Relaxed structures: Mg2CdZn3Te6

One point defect at a time was put into Mg2CdZn3Te6: Mg vacancy (site 1 of 2); Zn vacancy (site 1 of 3); O interstitial. The perfect cell has 36 atoms. Its lattice was held, and the atoms relaxed.

A neutral Mg vacancy (site 1 of 2) in Mg2CdZn3Te6 (P3m1), 36-atom cell, relaxed in PBEsol (VASP):
{"group": "P31m", "cell": {"a": 7.653, "c": 21.833}, "sites": [["Cd", "3c", 0, 0.334, 0.4125], ["Mg", "2b", "1/3", "2/3", 0.2513], ["Mg", "3c", 0, 0.3337, 0.9161], ["Te", "1a", 0, 0, 0.1276], ["Te", "1a", 0, 0, 0.6252], ["Te", "2b", "1/3", "2/3", 0.1211], ["Te", "2b", "1/3", "2/3", 0.6259], ["Te", "3c", 0, 0.2927, 0.2869], ["Te", "3c", 0, 0.3333, 0.7857], ["Te", "3c", 0, 0.6667, 0.4665], ["Te", "3c", 0, 0.6676, 0.9632], ["Zn", "1a", 0, 0, 0.7471], ["Zn", "2b", "1/3", "2/3", 0.7474], ["Zn", "3c", 0, 0.6655, 0.5872], ["Zn", "3c", 0, 0.6743, 0.0861]]}

A neutral Zn vacancy (site 1 of 3) in Mg2CdZn3Te6 (P3m1), 36-atom cell, relaxed in PBEsol (VASP):
{"group": "P31m", "cell": {"a": 7.653, "c": 21.833}, "sites": [["Cd", "3c", 0, 0.6666, 0.4179], ["Mg", "3c", 0, 0.3345, 0.2406], ["Mg", "3c", 0, 0.6818, 0.9178], ["Te", "1a", 0, 0, 0.4695], ["Te", "1a", 0, 0, 0.9755], ["Te", "2b", "1/3", "2/3", 0.4694], ["Te", "2b", "1/3", "2/3", 0.9587], ["Te", "3c", 0, 0.3292, 0.1133], ["Te", "3c", 0, 0.3337, 0.628], ["Te", "3c", 0, 0.6677, 0.7873], ["Te", "3c", 0, 0.6678, 0.2904], ["Zn", "1a", 0, 0, 0.5905], ["Zn", "2b", "1/3", "2/3", 0.0812], ["Zn", "2b", "1/3", "2/3", 0.5902], ["Zn", "3c", 0, 0.3332, 0.7498]]}

A neutral O interstitial in Mg2CdZn3Te6 (P3m1), 36-atom cell, relaxed in PBEsol (VASP):
{"group": "P31m", "cell": {"a": 7.653, "c": 21.833}, "sites": [["Cd", "3c", 0, 0.6537, 0.4217], ["Mg", "3c", 0, 0.2434, 0.2459], ["Mg", "3c", 0, 0.6633, 0.916], ["O", "1a", 0, 0, 0.2554], ["Te", "1a", 0, 0, 0.4634], ["Te", "1a", 0, 0, 0.9587], ["Te", "2b", "1/3", "2/3", 0.4767], ["Te", "2b", "1/3", "2/3", 0.9636], ["Te", "3c", 0, 0.329, 0.6295], ["Te", "3c", 0, 0.3302, 0.1201], ["Te", "3c", 0, 0.5731, 0.2976], ["Te", "3c", 0, 0.6641, 0.7875], ["Zn", "1a", 0, 0, 0.0793], ["Zn", "1a", 0, 0, 0.5859], ["Zn", "2b", "1/3", "2/3", 0.0852], ["Zn", "2b", "1/3", "2/3", 0.5962], ["Zn", "3c", 0, 0.3299, 0.7503]]}
